Relaxed structures: InGaSe2

In a sheet of InGaSe2, every Se atom was replaced by S or Te. Each began in the structure of InGaSe2, and the atoms and the in-plane lattice relaxed within its symmetry.

A sheet of InGaSe2, relaxed in MS2 (VASP):
4
Lattice="3.8694 0 0 -1.9347 3.351 0 0 0 18.1301" pbc="T T F"
Se 1.935 1.117 6.518
Ga 0 2.234 7.632
In 0 2.234 10.258
Se 1.935 1.117 11.618

A sheet of InGaS2, relaxed in MS2 (VASP):
4
Lattice="3.703 0 0 -1.8515 3.2069 0 0 0 17.8987" pbc="T T F"
S 1.852 1.069 6.502
Ga 0 2.138 7.535
In 0 2.138 10.137
S 1.852 1.069 11.406

A sheet of InGaTe2, relaxed in MS2 (VASP):
4
Lattice="4.1656 0 0 -2.0828 3.6075 0 0 0 18.5282" pbc="T T F"
Te 2.083 1.203 6.625
Ga 0 2.405 7.853
In 0 2.405 10.445
Te 2.083 1.203 11.888

A sheet of InGaS2, held on the lattice of InGaSe2, relaxed in r2SCAN (VASP):
4
Lattice="3.8948 0 0 -1.9474 3.373 0 0 0 18.1301" pbc="T T F"
S 1.947 1.124 6.697
Ga 0 2.249 7.637
In 0 2.249 10.268
S 1.947 1.124 11.423

A sheet of InGaS2, held on the lattice of InGaSe2, relaxed in MS2 (VASP):
4
Lattice="3.8702 0 0 -1.9351 3.3517 0 0 0 18.1301" pbc="T T F"
S 1.935 1.117 6.687
Ga 0 2.234 7.634
In 0 2.234 10.264
S 1.935 1.117 11.44
